Relaxed structures: Pb6SSe3Te2

One point defect at a time was put into Pb6SSe3Te2: S vacancy; S-on-Se antisite (site 1 of 3); Cu interstitial. The perfect cell has 48 atoms. Its lattice was held, and the atoms relaxed.

Pb6SSe3Te2 (P3m1), relaxed in LDA (CP2K):
{"group": "P3m1", "cell": {"a": 4.304, "c": 21.128}, "sites": [["Pb", "1a", 0, 0, 0.3258], ["Pb", "1a", 0, 0, 0.8537], ["Pb", "1b", "1/3", "2/3", 0.0028], ["Pb", "1b", "1/3", "2/3", 0.487], ["Pb", "1c", "2/3", "1/3", 0.1644], ["Pb", "1c", "2/3", "1/3", 0.6703], ["S", "1c", "2/3", "1/3", 0.9298], ["Se", "1a", 0, 0, 0.0857], ["Se", "1b", "1/3", "2/3", 0.2478], ["Se", "1c", "2/3", "1/3", 0.4093], ["Te", "1a", 0, 0, 0.5807], ["Te", "1b", "1/3", "2/3", 0.7638]]}

A neutral S vacancy in Pb6SSe3Te2 (P3m1), 48-atom cell, relaxed in PBEsol (our DFT code):
{"group": "P3m1", "cell": {"a": 8.74, "c": 21.421}, "sites": [["Pb", "1a", 0, 0, 0.3274], ["Pb", "1a", 0, 0, 0.8357], ["Pb", "1b", "1/3", "2/3", 0.145], ["Pb", "1b", "1/3", "2/3", 0.6739], ["Pb", "1c", "2/3", "1/3", 0.5113], ["Pb", "1c", "2/3", "1/3", 0.9971], ["Pb", "3d", 0.0005, 0.5002, 0.3282], ["Pb", "3d", 0.1662, 0.3323, 0.9986], ["Pb", "3d", 0.1663, 0.3327, 0.5119], ["Pb", "3d", 0.332, 0.166, 0.1434], ["Pb", "3d", 0.3335, 0.1667, 0.6735], ["Pb", "3d", 0.5003, 0.0006, 0.8359], ["S", "3d", 0.5003, 0.0007, 0.0713], ["Se", "1a", 0, 0, 0.5917], ["Se", "1b", "1/3", "2/3", 0.9237], ["Se", "1c", "2/3", "1/3", 0.7558], ["Se", "3d", 0, 0.5, 0.5911], ["Se", "3d", 0.1671, 0.3342, 0.7544], ["Se", "3d", 0.3317, 0.1658, 0.9169], ["Te", "1b", "1/3", "2/3", 0.4173], ["Te", "1c", "2/3", "1/3", 0.2288], ["Te", "3d", 0.1665, 0.333, 0.2354], ["Te", "3d", 0.3329, 0.1665, 0.4184]]}

A neutral S vacancy in Pb6SSe3Te2 (P3m1), 48-atom cell, relaxed in r2SCAN (our DFT code):
{"group": "P3m1", "cell": {"a": 8.856, "c": 21.687}, "sites": [["Pb", "1a", 0, 0, 0.3259], ["Pb", "1a", 0, 0, 0.8538], ["Pb", "1b", "1/3", "2/3", 0.0026], ["Pb", "1b", "1/3", "2/3", 0.4886], ["Pb", "1c", "2/3", "1/3", 0.1636], ["Pb", "1c", "2/3", "1/3", 0.6717], ["Pb", "3d", 0.0012, 0.5006, 0.3263], ["Pb", "3d", 0.1655, 0.331, 0.1631], ["Pb", "3d", 0.1668, 0.3336, 0.6724], ["Pb", "3d", 0.3336, 0.1668, 0.4887], ["Pb", "3d", 0.3381, 0.1691, 0.0002], ["Pb", "3d", 0.5007, 0.0015, 0.8561], ["S", "3d", 0.1674, 0.3348, 0.9293], ["Se", "1a", 0, 0, 0.081], ["Se", "1b", "1/3", "2/3", 0.2464], ["Se", "1c", "2/3", "1/3", 0.4093], ["Se", "3d", 0.1673, 0.3346, 0.4093], ["Se", "3d", 0.3309, 0.1655, 0.2459], ["Se", "3d", 0.5018, 0.0036, 0.0833], ["Te", "1a", 0, 0, 0.5817], ["Te", "1b", "1/3", "2/3", 0.7661], ["Te", "3d", 0.3345, 0.1673, 0.7651], ["Te", "3d", 0.5, 0.0001, 0.5821]]}

A neutral S vacancy in Pb6SSe3Te2 (P3m1), 48-atom cell, relaxed in LDA (CP2K):
{"group": "P3m1", "cell": {"a": 8.608, "c": 21.128}, "sites": [["Pb", "1a", 0, 0, 0.3272], ["Pb", "1a", 0, 0, 0.836], ["Pb", "1b", "1/3", "2/3", 0.1449], ["Pb", "1b", "1/3", "2/3", 0.6745], ["Pb", "1c", "2/3", "1/3", 0.5115], ["Pb", "1c", "2/3", "1/3", 0.9971], ["Pb", "3d", 0.1654, 0.3309, 0.999], ["Pb", "3d", 0.1664, 0.3328, 0.5128], ["Pb", "3d", 0.3302, 0.1651, 0.1433], ["Pb", "3d", 0.3335, 0.1668, 0.6741], ["Pb", "3d", 0.5001, 0.0002, 0.3289], ["Pb", "3d", 0.5002, 0.0004, 0.8363], ["S", "3d", 0.5002, 0.0004, 0.0705], ["Se", "1a", 0, 0, 0.5916], ["Se", "1b", "1/3", "2/3", 0.9236], ["Se", "1c", "2/3", "1/3", 0.7555], ["Se", "3d", 0.167, 0.3339, 0.754], ["Se", "3d", 0.3322, 0.1661, 0.9161], ["Se", "3d", 0.5, 0.0001, 0.5909], ["Te", "1b", "1/3", "2/3", 0.417], ["Te", "1c", "2/3", "1/3", 0.2275], ["Te", "3d", 0.1668, 0.3337, 0.235], ["Te", "3d", 0.3323, 0.1662, 0.4183]]}

A neutral S-on-Se antisite (site 1 of 3) in Pb6SSe3Te2 (P3m1), 48-atom cell, relaxed in PBEsol (our DFT code):
{"group": "P3m1", "cell": {"a": 8.74, "c": 21.421}, "sites": [["Pb", "1a", 0, 0, 0.3284], ["Pb", "1a", 0, 0, 0.8347], ["Pb", "1b", "1/3", "2/3", 0.1456], ["Pb", "1b", "1/3", "2/3", 0.6726], ["Pb", "1c", "2/3", "1/3", 0.5112], ["Pb", "1c", "2/3", "1/3", 0.9969], ["Pb", "3d", 0.0021, 0.5011, 0.3297], ["Pb", "3d", 0.1634, 0.3269, 0.5132], ["Pb", "3d", 0.1669, 0.3338, 0.9966], ["Pb", "3d", 0.3277, 0.1639, 0.6711], ["Pb", "3d", 0.3338, 0.1669, 0.1461], ["Pb", "3d", 0.5009, 0.0018, 0.8338], ["S", "1a", 0, 0, 0.072], ["S", "1a", 0, 0, 0.5916], ["S", "3d", 0.0003, 0.5002, 0.0718], ["Se", "1b", "1/3", "2/3", 0.9149], ["Se", "1c", "2/3", "1/3", 0.7507], ["Se", "3d", 0.0004, 0.5002, 0.5909], ["Se", "3d", 0.1663, 0.3326, 0.7527], ["Se", "3d", 0.334, 0.167, 0.9153], ["Te", "1b", "1/3", "2/3", 0.423], ["Te", "1c", "2/3", "1/3", 0.2385], ["Te", "3d", 0.1668, 0.3336, 0.2376], ["Te", "3d", 0.333, 0.1665, 0.4198]]}

A neutral S-on-Se antisite (site 1 of 3) in Pb6SSe3Te2 (P3m1), 48-atom cell, relaxed in r2SCAN (our DFT code):
{"group": "P3m1", "cell": {"a": 8.856, "c": 21.687}, "sites": [["Pb", "1a", 0, 0, 0.3275], ["Pb", "1a", 0, 0, 0.8538], ["Pb", "1b", "1/3", "2/3", 0.0033], ["Pb", "1b", "1/3", "2/3", 0.489], ["Pb", "1c", "2/3", "1/3", 0.1654], ["Pb", "1c", "2/3", "1/3", 0.6715], ["Pb", "3d", 0.0001, 0.5001, 0.8534], ["Pb", "3d", 0.1659, 0.3317, 0.6702], ["Pb", "3d", 0.1676, 0.3352, 0.1663], ["Pb", "3d", 0.3326, 0.1663, 0.0035], ["Pb", "3d", 0.339, 0.1695, 0.487], ["Pb", "3d", 0.5028, 0.0056, 0.3289], ["S", "1c", "2/3", "1/3", 0.4084], ["S", "1c", "2/3", "1/3", 0.9282], ["S", "3d", 0.1665, 0.3329, 0.9283], ["Se", "1a", 0, 0, 0.0852], ["Se", "1b", "1/3", "2/3", 0.2491], ["Se", "3d", 0.0007, 0.5004, 0.0849], ["Se", "3d", 0.1664, 0.3329, 0.409], ["Se", "3d", 0.3342, 0.1671, 0.2474], ["Te", "1a", 0, 0, 0.5774], ["Te", "1b", "1/3", "2/3", 0.7615], ["Te", "3d", 0.3331, 0.1665, 0.7622], ["Te", "3d", 0.5002, 0.0003, 0.5801]]}

A neutral S-on-Se antisite (site 1 of 3) in Pb6SSe3Te2 (P3m1), 48-atom cell, relaxed in LDA (CP2K):
{"group": "P3m1", "cell": {"a": 8.608, "c": 21.128}, "sites": [["Pb", "1a", 0, 0, 0.3289], ["Pb", "1a", 0, 0, 0.8349], ["Pb", "1b", "1/3", "2/3", 0.1457], ["Pb", "1b", "1/3", "2/3", 0.6735], ["Pb", "1c", "2/3", "1/3", 0.5123], ["Pb", "1c", "2/3", "1/3", 0.9966], ["Pb", "3d", 0.0022, 0.5011, 0.3305], ["Pb", "3d", 0.1634, 0.3268, 0.5145], ["Pb", "3d", 0.1669, 0.3338, 0.9967], ["Pb", "3d", 0.3285, 0.1643, 0.6723], ["Pb", "3d", 0.3338, 0.1669, 0.1465], ["Pb", "3d", 0.5008, 0.0016, 0.8345], ["S", "1a", 0, 0, 0.071], ["S", "1a", 0, 0, 0.5915], ["S", "3d", 0.0014, 0.5007, 0.0705], ["Se", "1b", "1/3", "2/3", 0.9142], ["Se", "1c", "2/3", "1/3", 0.7504], ["Se", "3d", 0.001, 0.5005, 0.5906], ["Se", "3d", 0.166, 0.3319, 0.7519], ["Se", "3d", 0.3347, 0.1674, 0.9142], ["Te", "1b", "1/3", "2/3", 0.4229], ["Te", "1c", "2/3", "1/3", 0.2378], ["Te", "3d", 0.1666, 0.3332, 0.2367], ["Te", "3d", 0.3333, 0.1667, 0.4197]]}

A neutral Cu interstitial in Pb6SSe3Te2 (P3m1), 48-atom cell, relaxed in PBEsol (our DFT code):
{"group": "P3m1", "cell": {"a": 8.74, "c": 21.421}, "sites": [["Cu", "1c", "2/3", "1/3", 0.2567], ["Pb", "1a", 0, 0, 0.5164], ["Pb", "1a", 0, 0, 0.9933], ["Pb", "1b", "1/3", "2/3", 0.3363], ["Pb", "1b", "1/3", "2/3", 0.8336], ["Pb", "1c", "2/3", "1/3", 0.1291], ["Pb", "1c", "2/3", "1/3", 0.6746], ["Pb", "3d", 0.0061, 0.503, 0.9944], ["Pb", "3d", 0.1646, 0.3292, 0.1444], ["Pb", "3d", 0.1668, 0.3337, 0.6744], ["Pb", "3d", 0.3226, 0.1613, 0.3327], ["Pb", "3d", 0.3352, 0.1676, 0.8344], ["Pb", "3d", 0.5016, 0.0032, 0.5147], ["S", "1b", "1/3", "2/3", 0.0717], ["S", "3d", 0.3297, 0.1649, 0.07], ["Se", "1a", 0, 0, 0.7541], ["Se", "1b", "1/3", "2/3", 0.592], ["Se", "1c", "2/3", "1/3", 0.9162], ["Se", "3d", 0, 0.5, 0.754], ["Se", "3d", 0.1667, 0.3335, 0.9149], ["Se", "3d", 0.3334, 0.1667, 0.5936], ["Te", "1a", 0, 0, 0.2363], ["Te", "1c", "2/3", "1/3", 0.4187], ["Te", "3d", 0.0041, 0.502, 0.2387], ["Te", "3d", 0.1668, 0.3337, 0.4238]]}

A neutral Cu interstitial in Pb6SSe3Te2 (P3m1), 48-atom cell, relaxed in r2SCAN (our DFT code):
{"group": "P3m1", "cell": {"a": 8.856, "c": 21.687}, "sites": [["Cu", "1b", "1/3", "2/3", 0.7507], ["Pb", "1a", 0, 0, 0.1668], ["Pb", "1a", 0, 0, 0.663], ["Pb", "1b", "1/3", "2/3", 0.3254], ["Pb", "1b", "1/3", "2/3", 0.8751], ["Pb", "1c", "2/3", "1/3", 0.0068], ["Pb", "1c", "2/3", "1/3", 0.4835], ["Pb", "3d", 0.0033, 0.5017, 0.1655], ["Pb", "3d", 0.162, 0.3241, 0.0061], ["Pb", "3d", 0.1675, 0.3349, 0.4848], ["Pb", "3d", 0.334, 0.167, 0.3252], ["Pb", "3d", 0.3385, 0.1693, 0.8543], ["Pb", "3d", 0.5038, 0.0076, 0.6664], ["S", "1a", 0, 0, 0.929], ["S", "3d", 0.5025, 0.0049, 0.9298], ["Se", "1a", 0, 0, 0.4072], ["Se", "1b", "1/3", "2/3", 0.0844], ["Se", "1c", "2/3", "1/3", 0.2459], ["Se", "3d", 0.1668, 0.3337, 0.2459], ["Se", "3d", 0.3325, 0.1663, 0.0851], ["Se", "3d", 0.5001, 0.0001, 0.4065], ["Te", "1b", "1/3", "2/3", 0.5795], ["Te", "1c", "2/3", "1/3", 0.7625], ["Te", "3d", 0.1655, 0.3311, 0.7608], ["Te", "3d", 0.3331, 0.1666, 0.5765]]}

A neutral Cu interstitial in Pb6SSe3Te2 (P3m1), 48-atom cell, relaxed in LDA (CP2K):
{"group": "P3m1", "cell": {"a": 8.608, "c": 21.128}, "sites": [["Cu", "1c", "2/3", "1/3", 0.2527], ["Pb", "1a", 0, 0, 0.5172], ["Pb", "1a", 0, 0, 0.9926], ["Pb", "1b", "1/3", "2/3", 0.3377], ["Pb", "1b", "1/3", "2/3", 0.8333], ["Pb", "1c", "2/3", "1/3", 0.1273], ["Pb", "1c", "2/3", "1/3", 0.6748], ["Pb", "3d", 0.007, 0.5035, 0.9942], ["Pb", "3d", 0.1641, 0.3282, 0.1444], ["Pb", "3d", 0.1666, 0.3333, 0.6748], ["Pb", "3d", 0.3255, 0.1628, 0.3329], ["Pb", "3d", 0.3359, 0.1679, 0.8345], ["Pb", "3d", 0.5011, 0.0022, 0.5153], ["S", "1b", "1/3", "2/3", 0.0713], ["S", "3d", 0.3307, 0.1653, 0.0694], ["Se", "1a", 0, 0, 0.7541], ["Se", "1b", "1/3", "2/3", 0.5929], ["Se", "1c", "2/3", "1/3", 0.9158], ["Se", "3d", 0.0001, 0.5001, 0.7541], ["Se", "3d", 0.1665, 0.333, 0.9147], ["Se", "3d", 0.3336, 0.1668, 0.5939], ["Te", "1a", 0, 0, 0.2369], ["Te", "1c", "2/3", "1/3", 0.4208], ["Te", "3d", 0.0087, 0.5043, 0.2383], ["Te", "3d", 0.1662, 0.3324, 0.4241]]}
